Pb2HfZrS6 (Pmm2)

Pb2HfZrS6 was built from Pb2HfTiO6 (Pmm2; itself made from BaTiO3 by substitution) by replacing O by S, then replacing Ti by Zr.

The geometry is from PBE (VASP, 450 eV cutoff) under symmetry constraints. Values from the machine-learned potential PET-OMat-S follow a separate relaxation.

Computing times, on virtual CPUs of a shared server
Method | k-points | One run
PBE (VASP) | 7×4×6 | 4.5 min on 2 CPUs
PET-OMat-S | n/a | under 1 s on 1 CPU
One run is the wall time to compute the 10-atom cell from scratch, at fixed geometry with those k-points, plus any analysis of its bands, orbitals and charges, which differs between methods.

A machine-learned potential finds that this structure, once disturbed, distorts and gains at least 75 meV per atom. Spin-orbit coupling is left out of the properties listed below, though the crystal holds Pb. The formation energy's elemental references include the S8 molecule.

The crystal is orthorhombic (Pmm2). Its primitive cell in POSCAR format:
Pb2HfZrS6
1.0
4.9299 0 0
0 9.8654 0
0 0 5.415
S Zr Hf Pb
6 1 1 2
Direct
0.5 0 0.0067
0 0.2517 0.0012
0 0 0.4585
0.5 0.5 0.9968
0 0.7483 0.0012
0 0.5 0.4596
0 0 0.8865
0 0.5 0.8871
0.5 0.2523 0.2912
0.5 0.7477 0.2912

Hf has 6 S at 2.31 to 3.10 Å; Zr has 6 S at 2.32 to 3.10 Å; Pb has 4 S at 2.92 to 2.93 Å.

Property | PBE | PET-OMat-S
Band gap (eV) | 1.20 | n/a
Formation energy (eV/atom) | −1.021 | −1.029
Volume per atom (Å³) | 26.34 | 26.17

In PBE the gap is indirect; the valence edge is mainly S p; the conduction edge is mainly Zr d and Hf d.

At 0 K, PET-OMat-S finds it unstable, with imaginary vibration at the zone centre (down to 33i cm⁻¹).